Orthorhombic Ga7P6As from first principles

The starting structure is that of GaP (F-43m), with 1/7 of the P replaced by As in one ordered arrangement.

How was it computed?
Structure relaxed by PBE in the program VASP. Relaxed separately: the machine-learned potential MACE-MPA-0.

Computing times, on virtual CPUs of a shared server
Method | k-points | One run
PBE (VASP) | 6×6×6 | 3.8 min on 4 CPUs
MACE-MPA-0 | n/a | under 1 s on 1 CPU
One run is the wall time to compute the 14-atom cell from scratch, at fixed geometry with those k-points, plus any analysis of its bands, orbitals and charges, which differs between methods.

The formation energy's elemental references include orthorhombic P.

Where are the atoms?
data_Ga7P6As
_symmetry_space_group_name_H-M 'Imm2'
_symmetry_Int_Tables_number 44
_cell_length_a 3.918
_cell_length_b 27.414
_cell_length_c 5.534
_cell_angle_alpha 90
_cell_angle_beta 90
_cell_angle_gamma 90
loop_
_atom_site_label
_atom_site_fract_x
_atom_site_fract_y
_atom_site_fract_z
P1 0 0.3557 0.75
P2 0 0.2143 0.7505
P3 0 0.0729 0.7494
Ga1 0 0.1435 0.0024
Ga2 0 0.285 0.0018
Ga3 0 0.4258 0.0032
Ga4 0 0 0.9851
As1 0.5 0 0.2501

What is known of its stability?
At 0 K, MACE-MPA-0 finds no imaginary vibration in a supercell of 56 atoms.

What does the calculation predict?
Property | PBE | MACE-MPA-0
Band gap (eV) | 1.28 | n/a
Formation energy (eV/atom) | −0.408 | −0.421
Volume per atom (Å³) | 21.23 | 21.25
Bulk modulus (GPa) | n/a | 79
Harmonic-mean electron mass (m_e) | 0.088 | n/a
Harmonic-mean hole mass (m_e) | 0.20 | n/a

In PBE the gap is direct; the valence edge is mainly P p and As p; the conduction edge is mainly Ga s and P s.